Relaxed structures: TiPt5

Films of TiPt5 with (100) faces were cut to different thicknesses. Each has the bulk's composition, and bare surfaces. The in-plane lattice was held at the bulk's, and all atoms relaxed.

TiPt5 (Cmmm), relaxed in PBEsol:
{"group": "Cmmm", "cell": {"a": 3.864, "b": 11.739, "c": 3.937}, "sites": [["Pt", "2c", 0, 0.5, 0.5], ["Pt", "4i", 0, 0.3409, 0], ["Pt", "4j", 0, 0.1649, 0.5], ["Ti", "2a", 0, 0, 0]]}

TiPt5 (Cmmm), relaxed in r2SCAN+SOC:
{"group": "Cmmm", "cell": {"a": 3.88, "b": 11.818, "c": 3.958}, "sites": [["Pt", "2c", 0, 0.5, 0.5], ["Pt", "4i", 0, 0.3412, 0], ["Pt", "4j", 0, 0.1649, 0.5], ["Ti", "2a", 0, 0, 0]]}

The (100) surface of TiPt5 (Cmmm), 3.9 Å film, relaxed in r2SCAN:
12
Lattice="11.8117 0 0 0 3.9668 0 0 0 14.9322" pbc="T T F"
Pt 1.942 0 6.512
Pt 9.87 0 6.512
Pt 0 1.983 6.538
Pt 3.977 1.983 6.552
Pt 7.835 1.983 6.552
Ti 5.906 0 6.771
Ti 0 0 8.161
Pt 3.964 0 8.42
Pt 7.848 0 8.42
Pt 1.929 1.983 8.38
Pt 5.906 1.983 8.394
Pt 9.883 1.983 8.38

The (100) surface of TiPt5 (Cmmm), 3.9 Å film, relaxed in PBEsol:
12
Lattice="11.7387 0 0 0 3.9371 0 0 0 14.9322" pbc="T T F"
Pt 1.932 0 6.53
Pt 9.806 0 6.53
Pt 3.933 1.969 6.547
Pt 7.806 1.969 6.547
Pt 0 1.969 6.573
Ti 5.869 0 6.733
Ti 0 0 8.199
Pt 3.937 0 8.403
Pt 7.802 0 8.403
Pt 1.936 1.969 8.385
Pt 5.869 1.969 8.359
Pt 9.802 1.969 8.385

The (100) surface of TiPt5 (Cmmm), 3.9 Å film, relaxed in r2SCAN+SOC:
12
Lattice="11.8175 0 0 0 3.9578 0 0 0 14.9322" pbc="T T F"
Pt 1.94 0 6.525
Pt 9.878 0 6.525
Pt 3.962 1.979 6.546
Pt 7.855 1.979 6.546
Pt 0 1.979 6.563
Ti 5.909 0 6.739
Ti 0 0 8.194
Pt 3.969 0 8.408
Pt 7.848 0 8.408
Pt 1.946 1.979 8.386
Pt 5.909 1.979 8.369
Pt 9.871 1.979 8.386

The (100) surface of TiPt5 (Cmmm), 5.8 Å film, relaxed in r2SCAN:
18
Lattice="11.8117 0 0 0 3.9668 0 0 0 16.8643" pbc="T T F"
Ti 5.906 0 6.543
Pt 4.023 1.983 6.524
Pt 7.789 1.983 6.524
Pt 1.927 0 6.577
Pt 9.885 0 6.577
Pt 0 1.983 6.597
Ti 0 0 8.432
Pt 4.066 0 8.432
Pt 7.746 0 8.432
Pt 1.994 1.983 8.432
Pt 5.906 1.983 8.432
Pt 9.818 1.983 8.432
Pt 1.927 0 10.287
Ti 5.906 0 10.321
Pt 9.885 0 10.287
Pt 0 1.983 10.267
Pt 4.023 1.983 10.34
Pt 7.789 1.983 10.34

The (100) surface of TiPt5 (Cmmm), 5.8 Å film, relaxed in PBEsol:
18
Lattice="11.7387 0 0 0 3.9371 0 0 0 16.8643" pbc="T T F"
Ti 5.869 0 6.544
Pt 3.97 1.969 6.547
Pt 7.769 1.969 6.547
Pt 1.928 0 6.578
Pt 9.81 0 6.578
Pt 0 1.969 6.597
Ti 0 0 8.432
Pt 4.034 0 8.432
Pt 7.705 0 8.432
Pt 1.962 1.969 8.432
Pt 5.869 1.969 8.432
Pt 9.777 1.969 8.432
Pt 1.928 0 10.286
Ti 5.869 0 10.321
Pt 9.81 0 10.286
Pt 0 1.969 10.267
Pt 3.97 1.969 10.318
Pt 7.769 1.969 10.318

The (100) surface of TiPt5 (Cmmm), 5.8 Å film, relaxed in r2SCAN+SOC:
18
Lattice="11.8175 0 0 0 3.9578 0 0 0 16.8643" pbc="T T F"
Ti 5.909 0 6.537
Pt 4.003 1.979 6.542
Pt 7.815 1.979 6.542
Pt 1.934 0 6.569
Pt 9.884 0 6.569
Pt 0 1.979 6.59
Ti 0 0 8.432
Pt 4.065 0 8.432
Pt 7.752 0 8.432
Pt 1.979 1.979 8.432
Pt 5.909 1.979 8.432
Pt 9.839 1.979 8.432
Pt 1.934 0 10.295
Ti 5.909 0 10.328
Pt 9.884 0 10.295
Pt 0 1.979 10.274
Pt 4.003 1.979 10.322
Pt 7.815 1.979 10.322

The (100) surface of TiPt5 (Cmmm), 7.7 Å film, relaxed in r2SCAN:
24
Lattice="11.8117 0 0 0 3.9668 0 0 0 18.7965" pbc="T T F"
Pt 1.957 0 6.545
Pt 9.854 0 6.545
Pt 0 1.983 6.539
Ti 5.906 0 6.593
Pt 3.986 1.983 6.556
Pt 7.826 1.983 6.556
Ti 0 0 8.257
Pt 1.95 1.983 8.427
Pt 5.906 1.983 8.388
Pt 9.862 1.983 8.427
Pt 4.06 0 8.461
Pt 7.751 0 8.461
Pt 1.845 0 10.336
Pt 9.966 0 10.336
Pt 0 1.983 10.408
Pt 3.956 1.983 10.369
Pt 7.856 1.983 10.369
Ti 5.906 0 10.54
Ti 0 0 12.204
Pt 1.92 1.983 12.241
Pt 9.892 1.983 12.241
Pt 3.948 0 12.251
Pt 7.863 0 12.251
Pt 5.906 1.983 12.258

The (100) surface of TiPt5 (Cmmm), 7.7 Å film, relaxed in PBEsol:
24
Lattice="11.7387 0 0 0 3.9371 0 0 0 18.7965" pbc="T T F"
Pt 1.945 0 6.556
Ti 5.869 0 6.589
Pt 9.793 0 6.556
Pt 0 1.969 6.558
Pt 3.944 1.969 6.57
Pt 7.795 1.969 6.57
Ti 0 0 8.282
Pt 1.934 1.969 8.436
Pt 5.869 1.969 8.384
Pt 9.805 1.969 8.436
Pt 4.023 0 8.457
Pt 7.716 0 8.457
Pt 1.846 0 10.34
Pt 9.892 0 10.34
Pt 0 1.969 10.413
Pt 3.936 1.969 10.36
Pt 7.803 1.969 10.36
Ti 5.869 0 10.515
Ti 0 0 12.207
Pt 3.924 0 12.24
Pt 7.815 0 12.24
Pt 1.925 1.969 12.226
Pt 5.869 1.969 12.239
Pt 9.814 1.969 12.226

The (100) surface of TiPt5 (Cmmm), 7.7 Å film, relaxed in r2SCAN+SOC:
24
Lattice="11.8175 0 0 0 3.9578 0 0 0 18.7965" pbc="T T F"
Pt 1.962 0 6.543
Pt 9.855 0 6.543
Pt 0 1.979 6.541
Ti 5.909 0 6.586
Pt 3.977 1.979 6.564
Pt 7.841 1.979 6.564
Ti 0 0 8.261
Pt 1.949 1.979 8.431
Pt 5.909 1.979 8.385
Pt 9.868 1.979 8.431
Pt 4.057 0 8.457
Pt 7.761 0 8.457
Pt 1.852 0 10.339
Pt 9.966 0 10.339
Pt 0 1.979 10.411
Pt 3.959 1.979 10.366
Pt 7.858 1.979 10.366
Ti 5.909 0 10.536
Ti 0 0 12.211
Pt 1.932 1.979 12.233
Pt 9.885 1.979 12.233
Pt 3.946 0 12.254
Pt 7.871 0 12.254
Pt 5.909 1.979 12.256

The (100) surface of TiPt5 (Cmmm), 9.7 Å film, relaxed in r2SCAN:
30
Lattice="11.8117 0 0 0 3.9668 0 0 0 20.7287" pbc="T T F"
Pt 3.996 1.983 6.533
Pt 7.816 1.983 6.533
Pt 1.943 0 6.558
Ti 5.906 0 6.558
Pt 9.869 0 6.558
Pt 0 1.983 6.552
Ti 0 0 8.289
Pt 4.046 0 8.423
Pt 7.765 0 8.423
Pt 5.906 1.983 8.403
Pt 1.964 1.983 8.453
Pt 9.847 1.983 8.453
Pt 1.848 0 10.364
Ti 5.906 0 10.364
Pt 9.963 0 10.364
Pt 0 1.983 10.364
Pt 3.971 1.983 10.364
Pt 7.84 1.983 10.364
Pt 4.046 0 12.306
Pt 7.765 0 12.306
Pt 1.964 1.983 12.276
Pt 5.906 1.983 12.325
Pt 9.847 1.983 12.276
Ti 0 0 12.439
Pt 1.943 0 14.171
Ti 5.906 0 14.17
Pt 9.869 0 14.171
Pt 0 1.983 14.177
Pt 3.996 1.983 14.196
Pt 7.816 1.983 14.196

The (100) surface of TiPt5 (Cmmm), 9.7 Å film, relaxed in PBEsol:
30
Lattice="11.7387 0 0 0 3.9371 0 0 0 20.7287" pbc="T T F"
Pt 1.937 0 6.567
Ti 5.869 0 6.567
Pt 9.802 0 6.567
Pt 0 1.969 6.573
Pt 3.95 1.969 6.557
Pt 7.788 1.969 6.557
Ti 0 0 8.312
Pt 4.013 0 8.433
Pt 7.726 0 8.433
Pt 5.869 1.969 8.403
Pt 1.946 1.969 8.458
Pt 9.793 1.969 8.458
Pt 1.852 0 10.364
Ti 5.869 0 10.364
Pt 9.887 0 10.364
Pt 0 1.969 10.364
Pt 3.945 1.969 10.364
Pt 7.794 1.969 10.364
Pt 4.013 0 12.295
Pt 7.726 0 12.295
Pt 1.946 1.969 12.271
Pt 5.869 1.969 12.326
Pt 9.793 1.969 12.271
Ti 0 0 12.416
Pt 1.937 0 14.162
Ti 5.869 0 14.162
Pt 9.802 0 14.162
Pt 0 1.969 14.156
Pt 3.95 1.969 14.172
Pt 7.788 1.969 14.172

The (100) surface of TiPt5 (Cmmm), 9.7 Å film, relaxed in r2SCAN+SOC:
30
Lattice="11.8175 0 0 0 3.9578 0 0 0 20.7287" pbc="T T F"
Pt 3.984 1.979 6.546
Pt 7.834 1.979 6.546
Pt 1.949 0 6.551
Ti 5.909 0 6.555
Pt 9.868 0 6.551
Pt 0 1.979 6.557
Ti 0 0 8.295
Pt 4.043 0 8.425
Pt 7.774 0 8.425
Pt 5.909 1.979 8.4
Pt 1.962 1.979 8.45
Pt 9.856 1.979 8.45
Pt 1.854 0 10.364
Ti 5.909 0 10.364
Pt 9.963 0 10.364
Pt 0 1.979 10.364
Pt 3.971 1.979 10.364
Pt 7.847 1.979 10.364
Pt 4.043 0 12.304
Pt 7.774 0 12.304
Pt 1.962 1.979 12.279
Pt 5.909 1.979 12.329
Pt 9.856 1.979 12.279
Ti 0 0 12.434
Pt 1.949 0 14.178
Ti 5.909 0 14.174
Pt 9.868 0 14.178
Pt 0 1.979 14.172
Pt 3.984 1.979 14.183
Pt 7.834 1.979 14.183
